Relaxed structures: TaRhAl2

In TaRhAl2, one Ta atom in 8 was replaced by Ti, Hf or W. All runs used one cell of 32 atoms, in which the atoms and the lattice relaxed.

TaRhAl2 (P4/mmm), relaxed in HSE06:
{"group": "P4/mmm", "cell": {"a": 2.922, "c": 6.923}, "sites": [["Al", "2h", 0.5, 0.5, 0.2843], ["Rh", "1b", 0, 0, 0.5], ["Ta", "1a", 0, 0, 0]]}

TaRhAl2 (P4/mmm), relaxed in HSE12:
{"group": "P4/mmm", "cell": {"a": 2.919, "c": 6.908}, "sites": [["Al", "2h", 0.5, 0.5, 0.2846], ["Rh", "1b", 0, 0, 0.5], ["Ta", "1a", 0, 0, 0]]}

Ti substituting for Ta in TaRhAl2 (P4/mmm), 1 in 8, relaxed in r2SCAN:
{"group": "I4/mmm", "cell": {"a": 8.259, "c": 13.898}, "sites": [["Al", "16n", 0, 0.2489, 0.1414], ["Al", "16n", 0, 0.2506, 0.3583], ["Rh", "4d", 0, 0.5, 0.25], ["Rh", "4e", 0, 0, 0.2515], ["Rh", "8f", 0.25, 0.25, 0.25], ["Ta", "2b", 0, 0, 0.5], ["Ta", "4c", 0, 0.5, 0], ["Ta", "8h", 0.2498, 0.2498, 0], ["Ti", "2a", 0, 0, 0]]}

Ti substituting for Ta in TaRhAl2 (P4/mmm), 1 in 8, relaxed in PBEsol:
{"group": "I4/mmm", "cell": {"a": 8.231, "c": 13.867}, "sites": [["Al", "16n", 0, 0.2488, 0.1409], ["Al", "16n", 0, 0.2506, 0.3587], ["Rh", "4d", 0, 0.5, 0.25], ["Rh", "4e", 0, 0, 0.2515], ["Rh", "8f", 0.25, 0.25, 0.25], ["Ta", "2b", 0, 0, 0.5], ["Ta", "4c", 0, 0.5, 0], ["Ta", "8h", 0.2499, 0.2499, 0], ["Ti", "2a", 0, 0, 0]]}

Ti substituting for Ta in TaRhAl2 (P4/mmm), 1 in 8, relaxed in HSE06:
{"group": "I4/mmm", "cell": {"a": 8.245, "c": 13.889}, "sites": [["Al", "16n", 0, 0.2488, 0.1418], ["Al", "16n", 0, 0.2508, 0.358], ["Rh", "4d", 0, 0.5, 0.25], ["Rh", "4e", 0, 0, 0.252], ["Rh", "8f", 0.25, 0.25, 0.25], ["Ta", "2b", 0, 0, 0.5], ["Ta", "4c", 0, 0.5, 0], ["Ta", "8h", 0.2494, 0.2494, 0], ["Ti", "2a", 0, 0, 0]]}

Ti substituting for Ta in TaRhAl2 (P4/mmm), 1 in 8, relaxed in HSE12:
{"group": "I4/mmm", "cell": {"a": 8.236, "c": 13.865}, "sites": [["Al", "16n", 0, 0.2487, 0.142], ["Al", "16n", 0, 0.2509, 0.3579], ["Rh", "4d", 0, 0.5, 0.25], ["Rh", "4e", 0, 0, 0.2522], ["Rh", "8f", 0.25, 0.25, 0.25], ["Ta", "2b", 0, 0, 0.5], ["Ta", "4c", 0, 0.5, 0], ["Ta", "8h", 0.2492, 0.2492, 0], ["Ti", "2a", 0, 0, 0]]}

Hf substituting for Ta in TaRhAl2 (P4/mmm), 1 in 8, relaxed in r2SCAN:
{"group": "I4/mmm", "cell": {"a": 8.286, "c": 13.934}, "sites": [["Al", "16n", 0, 0.2497, 0.3577], ["Al", "16n", 0, 0.2523, 0.1423], ["Hf", "2a", 0, 0, 0], ["Rh", "4d", 0, 0.5, 0.25], ["Rh", "4e", 0, 0, 0.2495], ["Rh", "8f", 0.25, 0.25, 0.25], ["Ta", "2b", 0, 0, 0.5], ["Ta", "4c", 0, 0.5, 0], ["Ta", "8h", 0.2475, 0.2475, 0.5]]}

Hf substituting for Ta in TaRhAl2 (P4/mmm), 1 in 8, relaxed in PBEsol:
{"group": "I4/mmm", "cell": {"a": 8.256, "c": 13.908}, "sites": [["Al", "16n", 0, 0.2496, 0.3581], ["Al", "16n", 0, 0.2523, 0.1419], ["Hf", "2a", 0, 0, 0], ["Rh", "4d", 0, 0.5, 0.25], ["Rh", "4e", 0, 0, 0.2493], ["Rh", "8f", 0.25, 0.25, 0.25], ["Ta", "2b", 0, 0, 0.5], ["Ta", "4c", 0, 0.5, 0], ["Ta", "8h", 0.2475, 0.2475, 0.5]]}

Hf substituting for Ta in TaRhAl2 (P4/mmm), 1 in 8, relaxed in HSE06:
{"group": "I4/mmm", "cell": {"a": 8.276, "c": 13.922}, "sites": [["Al", "16n", 0, 0.2497, 0.3573], ["Al", "16n", 0, 0.2524, 0.1427], ["Hf", "2a", 0, 0, 0], ["Rh", "4d", 0, 0.5, 0.25], ["Rh", "4e", 0, 0, 0.2497], ["Rh", "8f", 0.25, 0.25, 0.25], ["Ta", "2b", 0, 0, 0.5], ["Ta", "4c", 0, 0.5, 0], ["Ta", "8h", 0.2472, 0.2472, 0.5]]}

Hf substituting for Ta in TaRhAl2 (P4/mmm), 1 in 8, relaxed in HSE12:
{"group": "I4/mmm", "cell": {"a": 8.268, "c": 13.895}, "sites": [["Al", "16n", 0, 0.2498, 0.3571], ["Al", "16n", 0, 0.2524, 0.1428], ["Hf", "2a", 0, 0, 0], ["Rh", "4d", 0, 0.5, 0.25], ["Rh", "4e", 0, 0, 0.2497], ["Rh", "8f", 0.25, 0.25, 0.25], ["Ta", "2b", 0, 0, 0.5], ["Ta", "4c", 0, 0.5, 0], ["Ta", "8h", 0.2472, 0.2472, 0.5]]}

W substituting for Ta in TaRhAl2 (P4/mmm), 1 in 8, relaxed in r2SCAN:
{"group": "I4/mmm", "cell": {"a": 8.256, "c": 13.85}, "sites": [["Al", "16n", 0, 0.2481, 0.1414], ["Al", "16n", 0, 0.2506, 0.3585], ["Rh", "4d", 0, 0.5, 0.25], ["Rh", "4e", 0, 0, 0.2507], ["Rh", "8f", 0.25, 0.25, 0.25], ["Ta", "2b", 0, 0, 0.5], ["Ta", "4c", 0, 0.5, 0], ["Ta", "8h", 0.2485, 0.2485, 0], ["W", "2a", 0, 0, 0]]}

W substituting for Ta in TaRhAl2 (P4/mmm), 1 in 8, relaxed in PBEsol:
{"group": "I4/mmm", "cell": {"a": 8.228, "c": 13.83}, "sites": [["Al", "16n", 0, 0.2481, 0.141], ["Al", "16n", 0, 0.2506, 0.359], ["Rh", "4d", 0, 0.5, 0.25], ["Rh", "4e", 0, 0, 0.251], ["Rh", "8f", 0.25, 0.25, 0.25], ["Ta", "2b", 0, 0, 0.5], ["Ta", "4c", 0, 0.5, 0], ["Ta", "8h", 0.2483, 0.2483, 0], ["W", "2a", 0, 0, 0]]}

W substituting for Ta in TaRhAl2 (P4/mmm), 1 in 8, relaxed in HSE06:
{"group": "I4/mmm", "cell": {"a": 8.249, "c": 13.811}, "sites": [["Al", "16n", 0, 0.2483, 0.1418], ["Al", "16n", 0, 0.2505, 0.3581], ["Rh", "4d", 0, 0.5, 0.25], ["Rh", "4e", 0, 0, 0.2502], ["Rh", "8f", 0.25, 0.25, 0.25], ["Ta", "2b", 0, 0, 0.5], ["Ta", "4c", 0, 0.5, 0], ["Ta", "8h", 0.2485, 0.2485, 0], ["W", "2a", 0, 0, 0]]}

W substituting for Ta in TaRhAl2 (P4/mmm), 1 in 8, relaxed in HSE12:
{"group": "I4/mmm", "cell": {"a": 8.243, "c": 13.774}, "sites": [["Al", "16n", 0, 0.2484, 0.1419], ["Al", "16n", 0, 0.2504, 0.358], ["Rh", "4d", 0, 0.5, 0.25], ["Rh", "4e", 0, 0, 0.25], ["Rh", "8f", 0.25, 0.25, 0.25], ["Ta", "2b", 0, 0, 0.5], ["Ta", "4c", 0, 0.5, 0], ["Ta", "8h", 0.2486, 0.2486, 0], ["W", "2a", 0, 0, 0]]}
